Relaxed structures: Sn5Ge7

In Sn5Ge7, one Ge atom in 14 (site 4 of 4) was replaced by Ga or In. All runs used one cell of 24 atoms, in which the atoms and the lattice relaxed.

Sn5Ge7 (P-4m2), relaxed in vdW-DF3-opt1 (Quantum ESPRESSO):
{"group": "P-4m2", "cell": {"a": 4.276, "c": 18.252}, "sites": [["Ge", "1b", 0.5, 0.5, 0], ["Ge", "2e", 0, 0, 0.1474], ["Ge", "2f", 0.5, 0.5, 0.3178], ["Ge", "2g", 0, 0.5, 0.9263], ["Sn", "1d", 0, 0, 0.5], ["Sn", "2g", 0, 0.5, 0.2326], ["Sn", "2g", 0, 0.5, 0.5973]]}

Sn5Ge7 (P-4m2), relaxed in HSE06 (our DFT code):
{"group": "P-4m2", "cell": {"a": 4.277, "c": 18.233}, "sites": [["Ge", "1b", 0.5, 0.5, 0], ["Ge", "2e", 0, 0, 0.1489], ["Ge", "2f", 0.5, 0.5, 0.3191], ["Ge", "2g", 0, 0.5, 0.9255], ["Sn", "1d", 0, 0, 0.5], ["Sn", "2g", 0, 0.5, 0.2342], ["Sn", "2g", 0, 0.5, 0.5963]]}

Sn5Ge7 (P-4m2), relaxed in optB88-vdW (CP2K):
{"group": "P-4m2", "cell": {"a": 4.376, "c": 18.625}, "sites": [["Ge", "1a", 0, 0, 0], ["Ge", "2e", 0, 0, 0.3188], ["Ge", "2f", 0.5, 0.5, 0.1486], ["Ge", "2g", 0, 0.5, 0.0743], ["Sn", "1c", 0.5, 0.5, 0.5], ["Sn", "2g", 0, 0.5, 0.4039], ["Sn", "2g", 0, 0.5, 0.7664]]}

Ga substituting for Ge (site 4 of 4) in Sn5Ge7 (P-4m2), 1 in 14, relaxed in r2SCAN (our DFT code):
24
Lattice="4.2489 -4.2576 0 -4.2489 -4.2576 0 -4.2489 0 -18.4074" pbc="T T T"
Ge -2.124 -6.386 -18.397
Ge -6.373 -4.266 -17.046
Ge -2.124 -4.249 -17.046
Ge -4.249 -4.258 -15.688
Ge 0 -4.258 -15.688
Sn -4.272 -6.386 -14.118
Sn -4.226 -2.129 -14.118
Ge -2.124 -6.386 -12.562
Ga -2.124 -2.129 -12.565
Sn -6.373 -4.276 -11.03
Sn -2.124 -4.239 -11.03
Sn -4.249 -4.258 -9.208
Sn 0 -4.258 -9.208
Sn 0.01 -6.386 -7.399
Sn -0.01 -2.129 -7.399
Ge -2.124 -6.386 -5.853
Ge -2.124 -2.129 -5.831
Sn -2.124 -4.263 -4.278
Sn 2.124 -4.252 -4.278
Ge -4.249 -4.258 -2.714
Ge 0 -4.258 -2.714
Ge 0.004 -6.386 -1.357
Ge -0.004 -2.129 -1.357
Ge -2.124 -6.386 -0.004

Ga substituting for Ge (site 4 of 4) in Sn5Ge7 (P-4m2), 1 in 14, relaxed in PBEsol (our DFT code):
24
Lattice="4.2392 -4.2476 0 -4.2392 -4.2476 0 -4.2392 0 -18.367" pbc="T T T"
Ge -2.12 -6.371 -18.354
Ge -6.359 -4.257 -17.009
Ge -2.12 -4.238 -17.009
Ge -4.239 -4.248 -15.655
Ge 0 -4.248 -15.655
Sn -4.261 -6.371 -14.089
Sn -4.217 -2.124 -14.089
Ge -2.12 -6.371 -12.536
Ga -2.12 -2.124 -12.54
Sn -6.359 -4.267 -11.007
Sn -2.12 -4.228 -11.007
Sn -4.239 -4.248 -9.189
Sn 0 -4.248 -9.189
Sn 0.011 -6.371 -7.384
Sn -0.011 -2.124 -7.384
Ge -2.12 -6.371 -5.841
Ge -2.12 -2.124 -5.816
Sn -2.12 -4.255 -4.266
Sn 2.12 -4.24 -4.266
Ge -4.239 -4.248 -2.704
Ge 0 -4.248 -2.704
Ge 0.004 -6.371 -1.352
Ge -0.004 -2.124 -1.352
Ge -2.12 -6.371 -0.004

Ga substituting for Ge (site 4 of 4) in Sn5Ge7 (P-4m2), 1 in 14, relaxed in vdW-DF3-opt1 (Quantum ESPRESSO):
24
Lattice="4.2469 -4.255 0 -4.2469 -4.255 0 -4.2469 0 -18.397" pbc="T T T"
Ge -2.123 -6.382 -18.38
Ge -6.37 -4.267 -17.04
Ge -2.123 -4.242 -17.04
Ge -4.247 -4.255 -15.687
Ge 0 -4.255 -15.687
Sn -4.267 -6.382 -14.118
Sn -4.227 -2.127 -14.118
Ge -2.123 -6.382 -12.558
Ga -2.123 -2.127 -12.569
Sn -6.37 -4.277 -11.028
Sn -2.123 -4.233 -11.028
Sn -4.247 -4.255 -9.204
Sn 0 -4.255 -9.204
Sn 0.011 -6.382 -7.392
Sn -0.011 -2.127 -7.392
Ge -2.123 -6.382 -5.845
Ge -2.123 -2.127 -5.821
Sn -2.123 -4.262 -4.267
Sn 2.123 -4.248 -4.267
Ge -4.247 -4.255 -2.703
Ge 0 -4.255 -2.703
Ge 0.007 -6.382 -1.352
Ge -0.007 -2.127 -1.352
Ge -2.123 -6.382 -0.009

Ga substituting for Ge (site 4 of 4) in Sn5Ge7 (P-4m2), 1 in 14, relaxed in HSE06 (our DFT code):
24
Lattice="4.2493 -4.2585 0 -4.2493 -4.2585 0 -4.2493 0 -18.4197" pbc="T T T"
Ge -2.125 -6.388 -18.411
Ge -6.374 -4.268 -17.057
Ge -2.125 -4.249 -17.057
Ge -4.249 -4.259 -15.694
Ge 0 -4.259 -15.694
Sn -4.269 -6.388 -14.126
Sn -4.23 -2.129 -14.126
Ge -2.125 -6.388 -12.564
Ga -2.125 -2.129 -12.565
Sn -6.374 -4.272 -11.026
Sn -2.125 -4.245 -11.026
Sn -4.249 -4.259 -9.209
Sn 0 -4.259 -9.209
Sn 0.011 -6.388 -7.406
Sn -0.011 -2.129 -7.406
Ge -2.125 -6.388 -5.862
Ge -2.125 -2.129 -5.839
Sn -2.125 -4.265 -4.288
Sn 2.125 -4.252 -4.288
Ge -4.249 -4.259 -2.725
Ge 0 -4.259 -2.725
Ge 0.004 -6.388 -1.364
Ge -0.004 -2.129 -1.364
Ge -2.125 -6.388 -0.007

Ga substituting for Ge (site 4 of 4) in Sn5Ge7 (P-4m2), 1 in 14, relaxed in optB88-vdW (CP2K):
24
Lattice="4.3495 -4.3572 0 -4.3495 -4.3572 0 -4.3495 0 -18.7616" pbc="T T T"
Ge -2.175 -6.536 -18.751
Ge -6.524 -4.366 -17.37
Ge -2.175 -4.348 -17.37
Ge -4.349 -4.357 -15.977
Ge 0 -4.357 -15.977
Sn -4.368 -6.536 -14.381
Sn -4.331 -2.179 -14.381
Ge -2.175 -6.536 -12.784
Ga -2.175 -2.179 -12.811
Sn -6.524 -4.387 -11.226
Sn -2.175 -4.327 -11.226
Sn -4.349 -4.357 -9.384
Sn 0 -4.357 -9.384
Sn 0.007 -6.536 -7.557
Sn -0.007 -2.179 -7.557
Ge -2.175 -6.536 -5.972
Ge -2.175 -2.179 -5.958
Sn -2.175 -4.361 -4.369
Sn 2.175 -4.354 -4.369
Ge -4.349 -4.357 -2.778
Ge 0 -4.357 -2.778
Ge 0.003 -6.536 -1.387
Ge -0.003 -2.179 -1.387
Ge 2.175 -2.179 -0.003

In substituting for Ge (site 4 of 4) in Sn5Ge7 (P-4m2), 1 in 14, relaxed in r2SCAN (our DFT code):
24
Lattice="4.2756 -4.2784 0 -4.2756 -4.2784 0 -4.2756 0 -18.5372" pbc="T T T"
Ge -6.413 -4.304 -17.225
Ge -2.138 -4.253 -17.225
Ge -4.276 -4.278 -15.868
Ge 0 -4.278 -15.868
Sn -4.232 -6.418 -14.308
Sn -4.319 -2.139 -14.308
Ge -2.138 -6.418 -12.659
In -2.138 -2.139 -12.611
Sn -2.138 -4.367 -10.983
Sn -6.413 -4.19 -10.983
Sn -4.276 -4.278 -9.199
Sn 0 -4.278 -9.199
Sn 0.038 -6.418 -7.402
Sn -0.038 -2.139 -7.402
Ge -2.138 -6.418 -5.894
Ge -2.138 -2.139 -5.816
Sn -2.138 -4.3 -4.3
Sn 2.138 -4.257 -4.3
Ge -4.276 -4.278 -2.745
Ge 0 -4.278 -2.745
Ge 0.012 -6.418 -1.394
Ge -0.012 -2.139 -1.394
Ge -2.138 -6.418 -0.062
Ge -2.138 -2.139 -0.017

In substituting for Ge (site 4 of 4) in Sn5Ge7 (P-4m2), 1 in 14, relaxed in PBEsol (our DFT code):
24
Lattice="4.265 -4.2675 0 -4.265 -4.2675 0 -4.265 0 -18.4925" pbc="T T T"
Ge -6.397 -4.294 -17.184
Ge -2.132 -4.241 -17.184
Ge -4.265 -4.268 -15.831
Ge 0 -4.268 -15.831
Sn -4.225 -6.401 -14.274
Sn -4.305 -2.134 -14.274
Ge -2.132 -6.401 -12.636
In -2.132 -2.134 -12.579
Sn -2.132 -4.359 -10.961
Sn -6.397 -4.176 -10.961
Sn -4.265 -4.268 -9.18
Sn 0 -4.268 -9.18
Sn 0.043 -6.401 -7.385
Sn -0.043 -2.134 -7.385
Ge -2.132 -6.401 -5.886
Ge -2.132 -2.134 -5.795
Sn -2.132 -4.294 -4.286
Sn 2.132 -4.241 -4.286
Ge -4.265 -4.268 -2.733
Ge 0 -4.268 -2.733
Ge 0.014 -6.401 -1.388
Ge -0.014 -2.134 -1.388
Ge -2.132 -6.401 -0.064
Ge -2.132 -2.134 -0.013

In substituting for Ge (site 4 of 4) in Sn5Ge7 (P-4m2), 1 in 14, relaxed in vdW-DF3-opt1 (Quantum ESPRESSO):
24
Lattice="4.2727 -4.2736 0 -4.2727 -4.2736 0 -4.2727 0 -18.524" pbc="T T T"
Ge -6.409 -4.301 -17.219
Ge -2.136 -4.246 -17.219
Ge -4.273 -4.274 -15.868
Ge 0 -4.274 -15.868
Sn -4.235 -6.41 -14.307
Sn -4.31 -2.137 -14.307
Ge -2.136 -6.41 -12.667
In -2.136 -2.137 -12.603
Sn -2.136 -4.367 -10.981
Sn -6.409 -4.18 -10.981
Sn -4.273 -4.274 -9.193
Sn 0 -4.274 -9.193
Sn 0.044 -6.41 -7.39
Sn -0.044 -2.137 -7.39
Ge -2.136 -6.41 -5.89
Ge -2.136 -2.137 -5.797
Sn -2.136 -4.301 -4.286
Sn 2.136 -4.246 -4.286
Ge -4.273 -4.274 -2.731
Ge 0 -4.274 -2.731
Ge 0.016 -6.41 -1.388
Ge -0.016 -2.137 -1.388
Ge -2.136 -6.41 -0.066
Ge -2.136 -2.137 -0.014

In substituting for Ge (site 4 of 4) in Sn5Ge7 (P-4m2), 1 in 14, relaxed in HSE06 (our DFT code):
24
Lattice="4.2749 -4.2772 0 -4.2749 -4.2772 0 -4.2749 0 -18.547" pbc="T T T"
Ge -6.412 -4.302 -17.232
Ge -2.137 -4.252 -17.232
Ge -4.275 -4.277 -15.87
Ge 0 -4.277 -15.87
Sn -4.232 -6.416 -14.31
Sn -4.318 -2.139 -14.31
Ge -2.137 -6.416 -12.658
In -2.137 -2.139 -12.609
Sn -2.137 -4.366 -10.977
Sn -6.412 -4.188 -10.977
Sn -4.275 -4.277 -9.201
Sn 0 -4.277 -9.201
Sn 0.037 -6.416 -7.411
Sn -0.037 -2.139 -7.411
Ge -2.137 -6.416 -5.903
Ge -2.137 -2.139 -5.828
Sn -2.137 -4.298 -4.311
Sn 2.137 -4.256 -4.311
Ge -4.275 -4.277 -2.756
Ge 0 -4.277 -2.756
Ge 0.011 -6.416 -1.4
Ge -0.011 -2.139 -1.4
Ge -2.137 -6.416 -0.064
Ge -2.137 -2.139 -0.019

In substituting for Ge (site 4 of 4) in Sn5Ge7 (P-4m2), 1 in 14, relaxed in optB88-vdW (CP2K):
24
Lattice="4.3775 -4.3775 0 -4.3775 -4.3775 0 -4.3775 0 -18.9126" pbc="T T T"
Ge -6.566 -4.404 -17.574
Ge -2.189 -4.351 -17.574
Ge -4.377 -4.377 -16.181
Ge 0 -4.377 -16.181
Sn -4.337 -6.566 -14.592
Sn -4.418 -2.189 -14.592
Ge -2.189 -6.566 -12.902
In -2.189 -2.189 -12.859
Sn -2.189 -4.46 -11.185
Sn -6.566 -4.295 -11.185
Sn -4.377 -4.377 -9.383
Sn 0 -4.377 -9.383
Sn 0.037 -6.566 -7.564
Sn -0.037 -2.189 -7.564
Ge -2.189 -6.566 -6.02
Ge -2.189 -2.189 -5.946
Sn -2.189 -4.398 -4.394
Sn 2.189 -4.357 -4.394
Ge -4.377 -4.377 -2.813
Ge 0 -4.377 -2.813
Ge 0.012 -6.566 -1.427
Ge -0.012 -2.189 -1.427
Ge -2.189 -6.566 -0.065
Ge -2.189 -2.189 -0.021
